Crystal record: NaCaSeCl (R3m)

NaCaSeCl was modelled from NaSrSeCl (R3m) by replacing Sr by Ca.

r2SCAN: meta-GGA DFT (VASP), gave the structure
HSE06: hybrid DFT (VASP), at the r2SCAN geometry

Computing times, on virtual CPUs of a shared Intel Xeon server
Method | k-points | One run
r2SCAN (VASP) | 7×7×7 | not given
MS2 (GPAW) | 7×7×7 | 2.8 min on 4 CPUs
HSE06 (VASP) | 4×4×4 | not given
DD-r2SCANH (VASP) | 4×4×4 | not given
HSE06+BSE (VASP) | 9×9×9 | not given
One run is the wall time to compute the 4-atom cell from scratch, at fixed geometry with those k-points, plus any analysis of its bands, orbitals and charges, which differs between methods. One run of DD-r2SCANH (VASP) leaves out the run for its permittivity. The time of a method with +BSE in its name includes its semilocal bands and screening, but not the run whose gap it borrows.

For the thermal conductivity, force constants were fitted to randomly displaced supercells, with k-meshes of their own, for the phonons' Boltzmann equation with three-phonon, four-phonon and isotope scattering. The crystal is perfect, ordered and at its 0 K volume, and conduction and scattering by electrons are left out. With r2SCAN or PBEsol, half of about 90 measured crystals came within a fifth and nine in ten within a factor of 2, not counting the softest and most anharmonic, for which no value is given. Heat that tunnels between modes is added, by Wigner's formula. Where no program gave Born charges under r2SCAN, PBEsol's were used, which in eleven tests changed a value by up to 4%. Where vibrations are sensitive to thermal motion, as here, PBEsol has typically come out a sixth too low. A learned potential lacks long-range dipole forces, and is typically 10 to 25% from DFT.

Band gap (eV): r2SCAN gives 3.36, HSE06 gives 3.72
Formation energy (eV/atom): r2SCAN gives −2.099
Volume per atom (Å³): r2SCAN gives 25.35
Mean lattice thermal conductivity at 300 K (W/(m K)): r2SCAN gives 1.67

In r2SCAN the gap is direct; the valence edge is mainly Se p. The hybrid DD-r2SCANH in the program VASP disagrees on the band gap, giving 4.77 eV. LDA in the program GPAW disagrees on the volume per atom, giving 23.51 Å³. TM in the program VASP has no result, as its relaxation didn't settle in 14 steps. Excitons were added by the Bethe-Salpeter equation (HSE06+BSE, in VASP), on PBEsol bands moved rigidly to the gap of HSE06. The equation's k-mesh and limited bands can put its refractive index 5% off, or 10% near the absorption edge. HSE06's gap is often 1 to 3 eV too narrow in a wide-gap crystal, and about 1 eV in a thin film, which puts the excitons too low by as much, and an index up to 15% too high. In HSE06+BSE, the mean refractive index at 589 nm is 2.18.

At 0 K, PBEsol in the program VASP finds no imaginary vibration at the zone centre.

The crystal is trigonal (R3m). Its primitive cell in extended XYZ format, in Å:
4
Lattice="-4.1906 0 0 2.0953 -3.6291 0 2.0953 1.2097 6.6665" pbc="T T T"
Na 0 0 0.084
Cl 0 -2.419 1.966
Se 0 0 5.158
Ca 2.095 -1.21 3.668